Relaxed structures: HfTi5C3N3

In HfTi5C3N3, every Hf atom was replaced by Nb, Ta or W. Each began in the structure of HfTi5C3N3, and the atoms and the lattice relaxed within its symmetry.

HfTi5C3N3 (P4mm), relaxed in LDA (VASP):
{"group": "P4mm", "cell": {"a": 3.039, "c": 12.787}, "sites": [["C", "1a", 0, 0, 0.5017], ["C", "1b", 0.5, 0.5, 0.3346], ["C", "1b", 0.5, 0.5, 0.9988], ["Hf", "1a", 0, 0, 0.9999], ["N", "1a", 0, 0, 0.1719], ["N", "1a", 0, 0, 0.8269], ["N", "1b", 0.5, 0.5, 0.6657], ["Ti", "1a", 0, 0, 0.3352], ["Ti", "1a", 0, 0, 0.6634], ["Ti", "1b", 0.5, 0.5, 0.1725], ["Ti", "1b", 0.5, 0.5, 0.5008], ["Ti", "1b", 0.5, 0.5, 0.8285]]}

HfTi5C3N3 (P4mm), relaxed in MS-B86bl (VASP):
{"group": "P4mm", "cell": {"a": 3.087, "c": 12.998}, "sites": [["C", "1a", 0, 0, 0.5018], ["C", "1b", 0.5, 0.5, 0.3342], ["C", "1b", 0.5, 0.5, 0.999], ["Hf", "1a", 0, 0, 0.9999], ["N", "1a", 0, 0, 0.1714], ["N", "1a", 0, 0, 0.8271], ["N", "1b", 0.5, 0.5, 0.6662], ["Ti", "1a", 0, 0, 0.3355], ["Ti", "1a", 0, 0, 0.6631], ["Ti", "1b", 0.5, 0.5, 0.1719], ["Ti", "1b", 0.5, 0.5, 0.5002], ["Ti", "1b", 0.5, 0.5, 0.8296]]}

HfTi5C3N3 (P4mm), relaxed in HSE06 (our DFT code):
{"group": "P4mm", "cell": {"a": 3.067, "c": 12.88}, "sites": [["C", "1a", 0, 0, 0.5021], ["C", "1b", 0.5, 0.5, 0.3344], ["C", "1b", 0.5, 0.5, 0.9983], ["Hf", "1a", 0, 0, 0.9998], ["N", "1a", 0, 0, 0.1727], ["N", "1a", 0, 0, 0.826], ["N", "1b", 0.5, 0.5, 0.6659], ["Ti", "1a", 0, 0, 0.336], ["Ti", "1a", 0, 0, 0.6624], ["Ti", "1b", 0.5, 0.5, 0.1735], ["Ti", "1b", 0.5, 0.5, 0.5004], ["Ti", "1b", 0.5, 0.5, 0.8284]]}

NbTi5C3N3 (P4mm), relaxed in PBEsol (our DFT code):
{"group": "P4mm", "cell": {"a": 3.029, "c": 12.838}, "sites": [["C", "1a", 0, 0, 0.5018], ["C", "1b", 0.5, 0.5, 0], ["C", "1b", 0.5, 0.5, 0.3335], ["N", "1a", 0, 0, 0.1695], ["N", "1a", 0, 0, 0.8286], ["N", "1b", 0.5, 0.5, 0.6667], ["Nb", "1a", 0, 0, 0.9988], ["Ti", "1a", 0, 0, 0.3347], ["Ti", "1a", 0, 0, 0.6641], ["Ti", "1b", 0.5, 0.5, 0.1705], ["Ti", "1b", 0.5, 0.5, 0.5006], ["Ti", "1b", 0.5, 0.5, 0.8311]]}

NbTi5C3N3 (P4mm), relaxed in LDA (VASP):
{"group": "P4mm", "cell": {"a": 3.011, "c": 12.754}, "sites": [["C", "1a", 0, 0, 0.5017], ["C", "1b", 0.5, 0.5, 0.3337], ["C", "1b", 0.5, 0.5, 0.9999], ["N", "1a", 0, 0, 0.1696], ["N", "1a", 0, 0, 0.8287], ["N", "1b", 0.5, 0.5, 0.6666], ["Nb", "1a", 0, 0, 0.9989], ["Ti", "1a", 0, 0, 0.3346], ["Ti", "1a", 0, 0, 0.6643], ["Ti", "1b", 0.5, 0.5, 0.1705], ["Ti", "1b", 0.5, 0.5, 0.5008], ["Ti", "1b", 0.5, 0.5, 0.8307]]}

NbTi5C3N3 (P4mm), relaxed in r2SCAN+SOC (our DFT code):
{"group": "P4mm", "cell": {"a": 3.049, "c": 12.943}, "sites": [["C", "1a", 0, 0, 0.502], ["C", "1b", 0.5, 0.5, 0.0001], ["C", "1b", 0.5, 0.5, 0.3333], ["N", "1a", 0, 0, 0.1696], ["N", "1a", 0, 0, 0.8281], ["N", "1b", 0.5, 0.5, 0.6669], ["Nb", "1a", 0, 0, 0.9984], ["Ti", "1a", 0, 0, 0.3354], ["Ti", "1a", 0, 0, 0.6632], ["Ti", "1b", 0.5, 0.5, 0.1712], ["Ti", "1b", 0.5, 0.5, 0.5001], ["Ti", "1b", 0.5, 0.5, 0.8316]]}

NbTi5C3N3 (P4mm), relaxed in HSE06 (our DFT code):
{"group": "P4mm", "cell": {"a": 3.032, "c": 12.856}, "sites": [["C", "1a", 0, 0, 0.5021], ["C", "1b", 0.5, 0.5, 0.0001], ["C", "1b", 0.5, 0.5, 0.3332], ["N", "1a", 0, 0, 0.1695], ["N", "1a", 0, 0, 0.8279], ["N", "1b", 0.5, 0.5, 0.6672], ["Nb", "1a", 0, 0, 0.9985], ["Ti", "1a", 0, 0, 0.3354], ["Ti", "1a", 0, 0, 0.6634], ["Ti", "1b", 0.5, 0.5, 0.1706], ["Ti", "1b", 0.5, 0.5, 0.5002], ["Ti", "1b", 0.5, 0.5, 0.832]]}

TaTi5C3N3 (P4mm), relaxed in PBEsol (our DFT code):
{"group": "P4mm", "cell": {"a": 3.03, "c": 12.822}, "sites": [["C", "1a", 0, 0, 0.5018], ["C", "1b", 0.5, 0.5, 0.3336], ["C", "1b", 0.5, 0.5, 0.9999], ["N", "1a", 0, 0, 0.1687], ["N", "1a", 0, 0, 0.8297], ["N", "1b", 0.5, 0.5, 0.6666], ["Ta", "1a", 0, 0, 0.9988], ["Ti", "1a", 0, 0, 0.3347], ["Ti", "1a", 0, 0, 0.6643], ["Ti", "1b", 0.5, 0.5, 0.171], ["Ti", "1b", 0.5, 0.5, 0.5007], ["Ti", "1b", 0.5, 0.5, 0.8302]]}

TaTi5C3N3 (P4mm), relaxed in LDA (VASP):
{"group": "P4mm", "cell": {"a": 3.013, "c": 12.742}, "sites": [["C", "1a", 0, 0, 0.5017], ["C", "1b", 0.5, 0.5, 0.3338], ["C", "1b", 0.5, 0.5, 0.9999], ["N", "1a", 0, 0, 0.169], ["N", "1a", 0, 0, 0.8295], ["N", "1b", 0.5, 0.5, 0.6664], ["Ta", "1a", 0, 0, 0.9989], ["Ti", "1a", 0, 0, 0.3346], ["Ti", "1a", 0, 0, 0.6645], ["Ti", "1b", 0.5, 0.5, 0.1711], ["Ti", "1b", 0.5, 0.5, 0.5009], ["Ti", "1b", 0.5, 0.5, 0.8298]]}

TaTi5C3N3 (P4mm), relaxed in MS-B86bl (VASP):
{"group": "P4mm", "cell": {"a": 3.056, "c": 12.967}, "sites": [["C", "1a", 0, 0, 0.5019], ["C", "1b", 0.5, 0.5, 0.0004], ["C", "1b", 0.5, 0.5, 0.3331], ["N", "1a", 0, 0, 0.1682], ["N", "1a", 0, 0, 0.8294], ["N", "1b", 0.5, 0.5, 0.6671], ["Ta", "1a", 0, 0, 0.9985], ["Ti", "1a", 0, 0, 0.3352], ["Ti", "1a", 0, 0, 0.6637], ["Ti", "1b", 0.5, 0.5, 0.1705], ["Ti", "1b", 0.5, 0.5, 0.5001], ["Ti", "1b", 0.5, 0.5, 0.8319]]}

TaTi5C3N3 (P4mm), relaxed in r2SCAN+SOC (our DFT code):
{"group": "P4mm", "cell": {"a": 3.049, "c": 12.92}, "sites": [["C", "1a", 0, 0, 0.5021], ["C", "1b", 0.5, 0.5, 0], ["C", "1b", 0.5, 0.5, 0.3332], ["N", "1a", 0, 0, 0.1682], ["N", "1a", 0, 0, 0.8296], ["N", "1b", 0.5, 0.5, 0.6669], ["Ta", "1a", 0, 0, 0.9985], ["Ti", "1a", 0, 0, 0.3353], ["Ti", "1a", 0, 0, 0.6635], ["Ti", "1b", 0.5, 0.5, 0.1716], ["Ti", "1b", 0.5, 0.5, 0.5002], ["Ti", "1b", 0.5, 0.5, 0.8307]]}

TaTi5C3N3 (P4mm), relaxed in HSE06 (our DFT code):
{"group": "P4mm", "cell": {"a": 3.034, "c": 12.841}, "sites": [["C", "1a", 0, 0, 0.5021], ["C", "1b", 0.5, 0.5, 0.0001], ["C", "1b", 0.5, 0.5, 0.3333], ["N", "1a", 0, 0, 0.1687], ["N", "1a", 0, 0, 0.8288], ["N", "1b", 0.5, 0.5, 0.667], ["Ta", "1a", 0, 0, 0.9987], ["Ti", "1a", 0, 0, 0.3353], ["Ti", "1a", 0, 0, 0.6635], ["Ti", "1b", 0.5, 0.5, 0.1713], ["Ti", "1b", 0.5, 0.5, 0.5001], ["Ti", "1b", 0.5, 0.5, 0.8311]]}

WTi5C3N3 (P4mm), relaxed in PBEsol (our DFT code):
{"group": "P4mm", "cell": {"a": 3.008, "c": 12.813}, "sites": [["C", "1a", 0, 0, 0.5019], ["C", "1b", 0.5, 0.5, 0.001], ["C", "1b", 0.5, 0.5, 0.3325], ["N", "1a", 0, 0, 0.1668], ["N", "1a", 0, 0, 0.8298], ["N", "1b", 0.5, 0.5, 0.6679], ["Ti", "1a", 0, 0, 0.3346], ["Ti", "1a", 0, 0, 0.6638], ["Ti", "1b", 0.5, 0.5, 0.1704], ["Ti", "1b", 0.5, 0.5, 0.5002], ["Ti", "1b", 0.5, 0.5, 0.8339], ["W", "1a", 0, 0, 0.9971]]}

WTi5C3N3 (P4mm), relaxed in LDA (VASP):
{"group": "P4mm", "cell": {"a": 2.991, "c": 12.731}, "sites": [["C", "1a", 0, 0, 0.5018], ["C", "1b", 0.5, 0.5, 0.001], ["C", "1b", 0.5, 0.5, 0.3327], ["N", "1a", 0, 0, 0.1672], ["N", "1a", 0, 0, 0.8296], ["N", "1b", 0.5, 0.5, 0.6677], ["Ti", "1a", 0, 0, 0.3345], ["Ti", "1a", 0, 0, 0.6641], ["Ti", "1b", 0.5, 0.5, 0.1706], ["Ti", "1b", 0.5, 0.5, 0.5005], ["Ti", "1b", 0.5, 0.5, 0.8332], ["W", "1a", 0, 0, 0.9971]]}

WTi5C3N3 (P4mm), relaxed in r2SCAN+SOC (our DFT code):
{"group": "P4mm", "cell": {"a": 3.025, "c": 12.92}, "sites": [["C", "1a", 0, 0, 0.5022], ["C", "1b", 0.5, 0.5, 0.0011], ["C", "1b", 0.5, 0.5, 0.3322], ["N", "1a", 0, 0, 0.1667], ["N", "1a", 0, 0, 0.8295], ["N", "1b", 0.5, 0.5, 0.6681], ["Ti", "1a", 0, 0, 0.3352], ["Ti", "1a", 0, 0, 0.6629], ["Ti", "1b", 0.5, 0.5, 0.1709], ["Ti", "1b", 0.5, 0.5, 0.4997], ["Ti", "1b", 0.5, 0.5, 0.8348], ["W", "1a", 0, 0, 0.9966]]}

WTi5C3N3 (P4mm), relaxed in HSE06 (our DFT code):
{"group": "P4mm", "cell": {"a": 3.008, "c": 12.842}, "sites": [["C", "1a", 0, 0, 0.5023], ["C", "1b", 0.5, 0.5, 0.0014], ["C", "1b", 0.5, 0.5, 0.3323], ["N", "1a", 0, 0, 0.1668], ["N", "1a", 0, 0, 0.8287], ["N", "1b", 0.5, 0.5, 0.6683], ["Ti", "1a", 0, 0, 0.3354], ["Ti", "1a", 0, 0, 0.6635], ["Ti", "1b", 0.5, 0.5, 0.1703], ["Ti", "1b", 0.5, 0.5, 0.4999], ["Ti", "1b", 0.5, 0.5, 0.835], ["W", "1a", 0, 0, 0.9962]]}

WTi5C3N3 (P4mm), held on the lattice of HfTi5C3N3, relaxed in r2SCAN (our DFT code):
{"group": "P4mm", "cell": {"a": 3.08, "c": 12.961}, "sites": [["C", "1a", 0, 0, 0.5022], ["C", "1b", 0.5, 0.5, 0.0007], ["C", "1b", 0.5, 0.5, 0.3323], ["N", "1a", 0, 0, 0.1667], ["N", "1a", 0, 0, 0.83], ["N", "1b", 0.5, 0.5, 0.6681], ["Ti", "1a", 0, 0, 0.3349], ["Ti", "1a", 0, 0, 0.6633], ["Ti", "1b", 0.5, 0.5, 0.1706], ["Ti", "1b", 0.5, 0.5, 0.4999], ["Ti", "1b", 0.5, 0.5, 0.8344], ["W", "1a", 0, 0, 0.997]]}

WTi5C3N3 (P4mm), held on the lattice of HfTi5C3N3, relaxed in PBEsol (our DFT code):
{"group": "P4mm", "cell": {"a": 3.057, "c": 12.875}, "sites": [["C", "1a", 0, 0, 0.5019], ["C", "1b", 0.5, 0.5, 0.0007], ["C", "1b", 0.5, 0.5, 0.3325], ["N", "1a", 0, 0, 0.1667], ["N", "1a", 0, 0, 0.8302], ["N", "1b", 0.5, 0.5, 0.6679], ["Ti", "1a", 0, 0, 0.3343], ["Ti", "1a", 0, 0, 0.6641], ["Ti", "1b", 0.5, 0.5, 0.1702], ["Ti", "1b", 0.5, 0.5, 0.5004], ["Ti", "1b", 0.5, 0.5, 0.8336], ["W", "1a", 0, 0, 0.9974]]}

WTi5C3N3 (P4mm), held on the lattice of HfTi5C3N3, relaxed in LDA (VASP):
{"group": "P4mm", "cell": {"a": 3.039, "c": 12.788}, "sites": [["C", "1a", 0, 0, 0.5019], ["C", "1b", 0.5, 0.5, 0.0006], ["C", "1b", 0.5, 0.5, 0.3327], ["N", "1a", 0, 0, 0.1671], ["N", "1a", 0, 0, 0.83], ["N", "1b", 0.5, 0.5, 0.6677], ["Ti", "1a", 0, 0, 0.3343], ["Ti", "1a", 0, 0, 0.6644], ["Ti", "1b", 0.5, 0.5, 0.1704], ["Ti", "1b", 0.5, 0.5, 0.5007], ["Ti", "1b", 0.5, 0.5, 0.8329], ["W", "1a", 0, 0, 0.9974]]}

WTi5C3N3 (P4mm), held on the lattice of HfTi5C3N3, relaxed in r2SCAN+SOC (our DFT code):
{"group": "P4mm", "cell": {"a": 3.079, "c": 12.961}, "sites": [["C", "1a", 0, 0, 0.5022], ["C", "1b", 0.5, 0.5, 0.0007], ["C", "1b", 0.5, 0.5, 0.3323], ["N", "1a", 0, 0, 0.1667], ["N", "1a", 0, 0, 0.83], ["N", "1b", 0.5, 0.5, 0.6681], ["Ti", "1a", 0, 0, 0.3349], ["Ti", "1a", 0, 0, 0.6632], ["Ti", "1b", 0.5, 0.5, 0.1707], ["Ti", "1b", 0.5, 0.5, 0.4999], ["Ti", "1b", 0.5, 0.5, 0.8344], ["W", "1a", 0, 0, 0.997]]}

WTi5C3N3 (P4mm), held on the lattice of HfTi5C3N3, relaxed in HSE06 (our DFT code):
{"group": "P4mm", "cell": {"a": 3.067, "c": 12.88}, "sites": [["C", "1a", 0, 0, 0.5023], ["C", "1b", 0.5, 0.5, 0.0008], ["C", "1b", 0.5, 0.5, 0.3323], ["N", "1a", 0, 0, 0.1668], ["N", "1a", 0, 0, 0.8293], ["N", "1b", 0.5, 0.5, 0.6682], ["Ti", "1a", 0, 0, 0.335], ["Ti", "1a", 0, 0, 0.6638], ["Ti", "1b", 0.5, 0.5, 0.1698], ["Ti", "1b", 0.5, 0.5, 0.5], ["Ti", "1b", 0.5, 0.5, 0.8348], ["W", "1a", 0, 0, 0.9968]]}
